Relaxed structures: Sr5Ag2In

One point defect at a time was put into Sr5Ag2In: Sr vacancy (4-fold site); In vacancy. The perfect cell has 32 atoms. Its lattice was held, and the atoms relaxed.

Sr5Ag2In (Fmmm), relaxed in r2SCAN+D4:
{"group": "Fmmm", "cell": {"a": 12.126, "b": 12.126, "c": 15.832}, "sites": [["Ag", "8g", 0.1176, 0, 0], ["Ag", "8h", 0, 0.1174, 0.5], ["In", "8f", 0.25, 0.25, 0.25], ["Sr", "8e", 0.25, 0.25, 0], ["Sr", "16m", 0, 0.1722, 0.1427], ["Sr", "16n", 0.1722, 0, 0.3573]]}

A neutral Sr vacancy (4-fold site) in Sr5Ag2In (Fmmm), 32-atom cell, relaxed in r2SCAN:
{"group": "C2/m", "cell": {"a": 12.167, "b": 15.889, "c": 12.167, "beta": 90.0}, "sites": [["Ag", "4i", 0.1314, 0.5, 0.7502], ["Ag", "4i", 0.1375, 0, 0.2614], ["Ag", "4i", 0.2371, 0.5, 0.1409], ["Ag", "4i", 0.2499, 0.5, 0.3714], ["In", "4g", 0, 0.2645, 0], ["In", "4h", 0, 0.2457, 0.5], ["Sr", "2b", 0, 0.5, 0], ["Sr", "2c", 0, 0, 0.5], ["Sr", "2d", 0, 0.5, 0.5], ["Sr", "8j", 0.0738, 0.1359, 0.7627], ["Sr", "8j", 0.0759, 0.3557, 0.2532], ["Sr", "8j", 0.2348, 0.136, 0.0705], ["Sr", "8j", 0.2484, 0.3559, 0.5797]]}

A neutral Sr vacancy (4-fold site) in Sr5Ag2In (Fmmm), 32-atom cell, relaxed in PBEsol:
{"group": "C2/m", "cell": {"a": 11.988, "b": 15.588, "c": 11.988, "beta": 90.0}, "sites": [["Ag", "4i", 0.1302, 0.5, 0.7506], ["Ag", "4i", 0.1358, 0, 0.2607], ["Ag", "4i", 0.2377, 0.5, 0.1389], ["Ag", "4i", 0.2499, 0, 0.6275], ["In", "4g", 0, 0.2649, 0], ["In", "4h", 0, 0.245, 0.5], ["Sr", "2b", 0, 0.5, 0], ["Sr", "2c", 0, 0, 0.5], ["Sr", "2d", 0, 0.5, 0.5], ["Sr", "8j", 0.0749, 0.1358, 0.7631], ["Sr", "8j", 0.0776, 0.3562, 0.2537], ["Sr", "8j", 0.2344, 0.1357, 0.0717], ["Sr", "8j", 0.2478, 0.3561, 0.5812]]}

A neutral Sr vacancy (4-fold site) in Sr5Ag2In (Fmmm), 32-atom cell, relaxed in r2SCAN+D4:
{"group": "C2/m", "cell": {"a": 12.126, "b": 15.832, "c": 12.126, "beta": 90.0}, "sites": [["Ag", "4i", 0.1312, 0.5, 0.7503], ["Ag", "4i", 0.1372, 0, 0.261], ["Ag", "4i", 0.2374, 0.5, 0.1407], ["Ag", "4i", 0.25, 0.5, 0.3718], ["In", "4g", 0, 0.2646, 0], ["In", "4h", 0, 0.2456, 0.5], ["Sr", "2b", 0, 0.5, 0], ["Sr", "2c", 0, 0, 0.5], ["Sr", "2d", 0, 0.5, 0.5], ["Sr", "8j", 0.0739, 0.1361, 0.7629], ["Sr", "8j", 0.0761, 0.3555, 0.2533], ["Sr", "8j", 0.2346, 0.1361, 0.0704], ["Sr", "8j", 0.2483, 0.3557, 0.5799]]}

A neutral In vacancy in Sr5Ag2In (Fmmm), 32-atom cell, relaxed in r2SCAN+D4:
{"group": "C222", "cell": {"a": 12.126, "b": 15.832, "c": 12.126}, "sites": [["Ag", "4k", 0.25, 0.25, 0.1307], ["Ag", "4k", 0.25, 0.25, 0.3678], ["Ag", "8l", 0.1315, 0.2511, 0.752], ["In", "2b", 0, 0.5, 0], ["In", "2c", 0, 0.5, 0.5], ["In", "2d", 0, 0, 0.5], ["Sr", "4g", 0, 0.2635, 0], ["Sr", "4h", 0, 0.2549, 0.5], ["Sr", "8l", 0.0772, 0.1108, 0.2524], ["Sr", "8l", 0.0824, 0.3952, 0.251], ["Sr", "8l", 0.2479, 0.1085, 0.921], ["Sr", "8l", 0.2482, 0.107, 0.5803]]}
